Relaxed structures: NbAs2

Biaxial strain was applied to NbAs2 in the (001) plane. Positive strain is tensile. The atoms and the rest of the lattice relaxed, so that the only stress is the imposed one.

NbAs2 (C2/m), relaxed in optB86b-vdW (VASP):
{"group": "C2/m", "cell": {"a": 9.427, "b": 3.396, "c": 7.831, "beta": 119.5}, "sites": [["As", "4i", 0.0943, 0.5, 0.8913], ["As", "4i", 0.1412, 0, 0.5286], ["Nb", "4i", 0.1567, 0, 0.1954]]}

NbAs2 (C2/m), relaxed in optPBE-vdW (VASP):
{"group": "C2/m", "cell": {"a": 9.505, "b": 3.438, "c": 7.902, "beta": 119.53}, "sites": [["As", "4i", 0.094, 0.5, 0.8925], ["As", "4i", 0.1414, 0, 0.529], ["Nb", "4i", 0.157, 0, 0.1957]]}

NbAs2 (C2/m), relaxed in r2SCANh+SOC (our DFT code):
{"group": "C2/m", "cell": {"a": 9.341, "b": 3.405, "c": 7.815, "beta": 119.49}, "sites": [["As", "4i", 0.0947, 0.5, 0.8947], ["As", "4i", 0.1403, 0, 0.5285], ["Nb", "4i", 0.1573, 0, 0.1966]]}

NbAs2 (C2/m), +0.5% biaxial strain in the (001) plane, relaxed in r2SCAN (our DFT code):
{"group": "C2/m", "cell": {"a": 9.42, "b": 3.435, "c": 7.835, "beta": 119.74}, "sites": [["As", "4i", 0.0944, 0.5, 0.8947], ["As", "4i", 0.1404, 0, 0.5288], ["Nb", "4i", 0.1576, 0, 0.1965]]}

NbAs2 (C2/m), +0.5% biaxial strain in the (001) plane, relaxed in PBEsol (our DFT code):
{"group": "C2/m", "cell": {"a": 9.38, "b": 3.379, "c": 7.767, "beta": 119.63}, "sites": [["As", "4i", 0.0943, 0.5, 0.8914], ["As", "4i", 0.141, 0, 0.5282], ["Nb", "4i", 0.1568, 0, 0.1955]]}

NbAs2 (C2/m), +0.5% biaxial strain in the (001) plane, relaxed in optB86b-vdW (VASP):
{"group": "C2/m", "cell": {"a": 9.474, "b": 3.413, "c": 7.827, "beta": 119.73}, "sites": [["As", "4i", 0.0938, 0.5, 0.8911], ["As", "4i", 0.1411, 0, 0.5286], ["Nb", "4i", 0.1568, 0, 0.1953]]}

NbAs2 (C2/m), +0.5% biaxial strain in the (001) plane, relaxed in optPBE-vdW (VASP):
{"group": "C2/m", "cell": {"a": 9.552, "b": 3.455, "c": 7.899, "beta": 119.77}, "sites": [["As", "4i", 0.0936, 0.5, 0.8922], ["As", "4i", 0.1413, 0, 0.529], ["Nb", "4i", 0.1571, 0, 0.1957]]}

NbAs2 (C2/m), +0.5% biaxial strain in the (001) plane, relaxed in r2SCANh+SOC (our DFT code):
{"group": "C2/m", "cell": {"a": 9.386, "b": 3.423, "c": 7.81, "beta": 119.72}, "sites": [["As", "4i", 0.0943, 0.5, 0.8944], ["As", "4i", 0.1401, 0, 0.5285], ["Nb", "4i", 0.1575, 0, 0.1966]]}

NbAs2 (C2/m), +1% biaxial strain in the (001) plane, relaxed in r2SCAN (our DFT code):
{"group": "C2/m", "cell": {"a": 9.467, "b": 3.452, "c": 7.831, "beta": 119.95}, "sites": [["As", "4i", 0.0937, 0.5, 0.8942], ["As", "4i", 0.1402, 0, 0.5288], ["Nb", "4i", 0.1579, 0, 0.1966]]}

NbAs2 (C2/m), +1% biaxial strain in the (001) plane, relaxed in PBEsol (our DFT code):
{"group": "C2/m", "cell": {"a": 9.427, "b": 3.396, "c": 7.763, "beta": 119.86}, "sites": [["As", "4i", 0.0938, 0.5, 0.891], ["As", "4i", 0.1409, 0, 0.5282], ["Nb", "4i", 0.157, 0, 0.1954]]}

NbAs2 (C2/m), +1% biaxial strain in the (001) plane, relaxed in optB86b-vdW (VASP):
{"group": "C2/m", "cell": {"a": 9.521, "b": 3.43, "c": 7.819, "beta": 119.95}, "sites": [["As", "4i", 0.093, 0.5, 0.8905], ["As", "4i", 0.141, 0, 0.5287], ["Nb", "4i", 0.1572, 0, 0.1954]]}

NbAs2 (C2/m), +1% biaxial strain in the (001) plane, relaxed in optPBE-vdW (VASP):
{"group": "C2/m", "cell": {"a": 9.6, "b": 3.473, "c": 7.892, "beta": 119.99}, "sites": [["As", "4i", 0.0929, 0.5, 0.8918], ["As", "4i", 0.1412, 0, 0.5292], ["Nb", "4i", 0.1574, 0, 0.1957]]}

NbAs2 (C2/m), +1% biaxial strain in the (001) plane, relaxed in r2SCANh+SOC (our DFT code):
{"group": "C2/m", "cell": {"a": 9.433, "b": 3.44, "c": 7.808, "beta": 119.94}, "sites": [["As", "4i", 0.0939, 0.5, 0.8942], ["As", "4i", 0.14, 0, 0.5285], ["Nb", "4i", 0.1575, 0, 0.1965]]}

NbAs2 (C2/m), +1.5% biaxial strain in the (001) plane, relaxed in r2SCAN (our DFT code):
{"group": "C2/m", "cell": {"a": 9.514, "b": 3.47, "c": 7.827, "beta": 120.18}, "sites": [["As", "4i", 0.0932, 0.5, 0.8939], ["As", "4i", 0.1401, 0, 0.5288], ["Nb", "4i", 0.158, 0, 0.1966]]}

NbAs2 (C2/m), +1.5% biaxial strain in the (001) plane, relaxed in PBEsol (our DFT code):
{"group": "C2/m", "cell": {"a": 9.474, "b": 3.413, "c": 7.756, "beta": 120.1}, "sites": [["As", "4i", 0.093, 0.5, 0.8904], ["As", "4i", 0.1407, 0, 0.5283], ["Nb", "4i", 0.1573, 0, 0.1955]]}

NbAs2 (C2/m), +1.5% biaxial strain in the (001) plane, relaxed in optB86b-vdW (VASP):
{"group": "C2/m", "cell": {"a": 9.568, "b": 3.447, "c": 7.807, "beta": 120.16}, "sites": [["As", "4i", 0.0921, 0.5, 0.8898], ["As", "4i", 0.1408, 0, 0.529], ["Nb", "4i", 0.1576, 0, 0.1955]]}

NbAs2 (C2/m), +1.5% biaxial strain in the (001) plane, relaxed in optPBE-vdW (VASP):
{"group": "C2/m", "cell": {"a": 9.647, "b": 3.49, "c": 7.886, "beta": 120.21}, "sites": [["As", "4i", 0.0924, 0.5, 0.8914], ["As", "4i", 0.1411, 0, 0.5293], ["Nb", "4i", 0.1576, 0, 0.1958]]}

NbAs2 (C2/m), +1.5% biaxial strain in the (001) plane, relaxed in r2SCANh+SOC (our DFT code):
{"group": "C2/m", "cell": {"a": 9.48, "b": 3.457, "c": 7.811, "beta": 120.16}, "sites": [["As", "4i", 0.0939, 0.5, 0.8943], ["As", "4i", 0.14, 0, 0.5284], ["Nb", "4i", 0.1575, 0, 0.1964]]}

NbAs2 (C2/m), +1.5% biaxial strain in the (001) plane, other dimensions held, relaxed in r2SCAN (our DFT code):
{"group": "C2/m", "cell": {"a": 9.514, "b": 3.47, "c": 7.867, "beta": 119.86}, "sites": [["As", "4i", 0.0938, 0.5, 0.8952], ["As", "4i", 0.1406, 0, 0.5292], ["Nb", "4i", 0.1576, 0, 0.1966]]}

NbAs2 (C2/m), +1.5% biaxial strain in the (001) plane, other dimensions held, relaxed in PBEsol (our DFT code):
{"group": "C2/m", "cell": {"a": 9.473, "b": 3.413, "c": 7.8, "beta": 119.77}, "sites": [["As", "4i", 0.0939, 0.5, 0.8921], ["As", "4i", 0.1413, 0, 0.5285], ["Nb", "4i", 0.1568, 0, 0.1955]]}

NbAs2 (C2/m), +1.5% biaxial strain in the (001) plane, other dimensions held, relaxed in optB86b-vdW (VASP):
{"group": "C2/m", "cell": {"a": 9.568, "b": 3.447, "c": 7.859, "beta": 119.86}, "sites": [["As", "4i", 0.0934, 0.5, 0.8916], ["As", "4i", 0.1414, 0, 0.5289], ["Nb", "4i", 0.1568, 0, 0.1953]]}

NbAs2 (C2/m), +1.5% biaxial strain in the (001) plane, other dimensions held, relaxed in optPBE-vdW (VASP):
{"group": "C2/m", "cell": {"a": 9.647, "b": 3.49, "c": 7.931, "beta": 119.9}, "sites": [["As", "4i", 0.0931, 0.5, 0.8928], ["As", "4i", 0.1416, 0, 0.5295], ["Nb", "4i", 0.1571, 0, 0.1958]]}

NbAs2 (C2/m), +1.5% biaxial strain in the (001) plane, other dimensions held, relaxed in r2SCANh+SOC (our DFT code):
{"group": "C2/m", "cell": {"a": 9.48, "b": 3.457, "c": 7.842, "beta": 119.84}, "sites": [["As", "4i", 0.0939, 0.5, 0.895], ["As", "4i", 0.1403, 0, 0.5288], ["Nb", "4i", 0.1575, 0, 0.1966]]}
